Tetragonal SrNiHgGa2 from first principles

This crystal was modelled from SrCoZnGa2 (P4/mmm) by replacing Zn by Hg, then replacing Co by Ni.

Method
VASP relaxed the cell in r2SCAN, with PBE PAW potentials (Ni, Ga_d, Sr_sv, Hg), a 500 eV cutoff, Gaussian smearing of 0.1 eV. A copy was also relaxed with PBEsol (VASP) and the machine-learned potential SevenNet-0.

Computing times, on virtual CPUs of a shared Intel Xeon server
Method | k-points | One run
r2SCAN (VASP) | 8×8×7 | not given
PBEsol (VASP) | 8×8×7 | not given
rSCAN (GPAW) | 8×8×7 | 5.8 min on 2 CPUs
SevenNet-0 | n/a | under 1 s on 1 CPU
PBEsol+DMFT (w2dynamics) | 10×10×8 | not given
One run is the wall time to compute the 5-atom cell from scratch, at fixed geometry with those k-points, plus any analysis of its bands, orbitals and charges, which differs between methods. DMFT's k-points and times are for primitive cells, which can have fewer atoms, and one run covers its bands and all the iterations of its loop.

A machine-learned potential finds that this structure, once disturbed, distorts and gains at least 51 meV per atom. The properties listed below are for a state with no moment on Ni. Optical values are for the mean permittivity over polarisations, from direct transitions, broadened by 0.1 eV or more, and lack excitons, local fields and phonons. They have a k-mesh of their own (14×14×12), which can leave them a few per cent off. Free electrons have Gaussian fillings of 0.2 eV here, and an assumed damping of 0.1 eV. In tests on known metals, the reflectance of orange or red light was typically 5 points off, but up to 30 in coloured ones such as copper and gold. In tests on known crystals, the index and extinction at 193 nm were typically 0.1 off, and at times 0.6. The density of states is a broadened average over interpolated bands, and can be 20% or more from the value at the Fermi level itself.

Properties
Formation energy (eV/atom): r2SCAN gives −0.315, PBEsol gives −0.330, SevenNet-0 gives −0.295
Volume per atom (Å³): r2SCAN gives 21.68, PBEsol gives 21.23, SevenNet-0 gives 22.92
Reflectance at 589 nm (%): r2SCAN gives 58.5, PBEsol gives 55.9
Refractive index at 589 nm: r2SCAN gives 2.56, PBEsol gives 2.78
Extinction coefficient at 193 nm: r2SCAN gives 1.72, PBEsol gives 1.86
Density of states at E_F (states/eV per atom): r2SCAN gives 0.52, PBEsol gives 0.55

It has no band gap in r2SCAN, and the states at the Fermi level are mainly Ni d and Ga p. Dynamical mean-field theory (PBEsol+DMFT in w2dynamics; U = 8.5 eV and J = 0.93 eV on Ni d) describes the paramagnet at 600 K. Such results depend on U and J. The paramagnet is a Fermi liquid. It has a mass enhancement of 1.1 and no large unscreened d moment.

Stability
At 0 K, SevenNet-0 finds it unstable, with imaginary vibration at the zone centre (down to 79i cm⁻¹).

Structure
Tetragonal, P4/mmm (No. 123), with a = 4.631 Å, c = 5.054 Å
Ni 1d (1/2, 1/2, 1/2)
Hg 1c (1/2, 1/2, 0)
Ga 2e (0, 1/2, 1/2)
Sr 1a (0, 0, 0)